Crystal record: Sr2CrVO6 (Fm-3m)

The starting structure is that of Ba2CuWO6 (I4/mmm), with Cu replaced by Cr, Ba replaced by Sr, and W replaced by V.

Method
VASP relaxed the atoms and the lattice in PBE+U, with PBE PAW potentials (O, V_pv, Cr_pv, Sr_sv), a 520 eV cutoff, Gaussian smearing of 0.05 eV, U = 3.25 eV on V d, U = 3.7 eV on Cr d and 4×4×3 k-points along the computed cell's own vectors. r2SCAN was run once at that geometry, with no U, from the same starting spins. Its potential for Cr has the 3p shell in the core. The spins are collinear and spin–orbit coupling is left out, so no moment has an orbital part. An atom's moment is the part within a sphere round it, so the atoms' moments needn't add up to the cell's. In a test, such moments on V to Ni lay typically 0.2 to 0.4 μB from measured ordered moments. In a test, a search of spin orders like the one below ended with antiparallel spins for three in four known antiferromagnets, and with parallel ones for seven in eight ferromagnets.

Computing times, on virtual CPUs of a shared Intel Xeon server
Method | k-points | Work | Runs | Total CPU time
PBE+U (VASP) | 4×4×3 | 1 cell of 20 atoms, relaxed | 8 | 1.7 h
r2SCAN (VASP) | 4×4×3 | 1 cell of 20 atoms, fixed geometry | 1 | 28 min
A total includes any relaxation, mostly from another method's geometry, and further runs for band edges, spin states, other properties or references, whose cells and meshes can differ.

The PBE+U formation energy is against the pure elements, each relaxed by the same method but with no U on V or Cr. It includes the fitted corrections of Wang et al. (2021) that the Materials Project uses: −0.687 eV for each O, −1.700 eV for each V and −1.999 eV for each Cr. In a test on known compounds, such values lay typically 0.05 eV per atom from measured enthalpies, and over 0.18 in one case of ten. It doesn't show whether the crystal is stable against other compounds.

Results
Property | Method and value
Net spin moment of the 20-atom cell | PBE+U gives 0.00 μB, r2SCAN gives 0.00 μB
Formation energy | PBE+U gives −2.834 eV/atom
Volume | PBE+U gives 11.87 Å³ per atom

In PBE+U the state given has antiparallel spins that cancel, and a gap at the computed k-points. Its spins started with sizes of 4 μB on Cr. The cell was doubled to hold this order. The crystal was first relaxed from a start with parallel spins, and two other patterns of signs were then tried at that geometry. The lower lay 30 meV per atom of Cr below the first state, so it was relaxed in its turn and is the one given. The first had parallel spins, with a net moment of 6.00 μB for this cell. An order that wasn't tried may lie lower. The relaxation kept the symmetry of the atoms and their starting spins. Any distortions of under 0.02 Å were then averaged out. The crystal started in the space group I4/mmm and ended in Fm-3m. That change may belong to this one state at 0 K, and need not be seen in a sample.

Structure
The crystal is cubic (Fm-3m). Its 20-atom cell in fractional coordinates:
a, b, c = 5.517, 5.517, 7.802 Å; α, β, γ = 90°, 90°, 90°
O 0.7438 0.2562 0
O 0.5 0.5 0.7562
O 0.7438 0.7438 0
O 0.2562 0.7438 0
O 0.2562 0.2562 0
O 0 0 0.7438
O 0.2438 0.7562 0.5
O 0 0 0.2562
O 0.2438 0.2438 0.5
O 0.7562 0.2438 0.5
O 0.7562 0.7562 0.5
O 0.5 0.5 0.2438
V 0.5 0.5 0
V 0 0 0.5
Cr 0 0 0
Cr 0.5 0.5 0.5
Sr 0 0.5 0.75
Sr 0.5 0 0.75
Sr 0.5 0 0.25
Sr 0 0.5 0.25

Spin moments in μB, in the same order of atoms:
PBE+U: −0.01 0.02 −0.01 −0.01 −0.01 −0.02 0.01 −0.02 0.01 0.01 0.01 0.02 0.02 −0.02 2.80 −2.80 0.00 0.00 0.00 0.00
r2SCAN: 0.00 0.02 0.00 0.00 0.00 −0.02 0.00 −0.02 0.00 0.00 0.00 0.02 0.05 −0.05 2.64 −2.64 0.00 0.00 0.00 0.00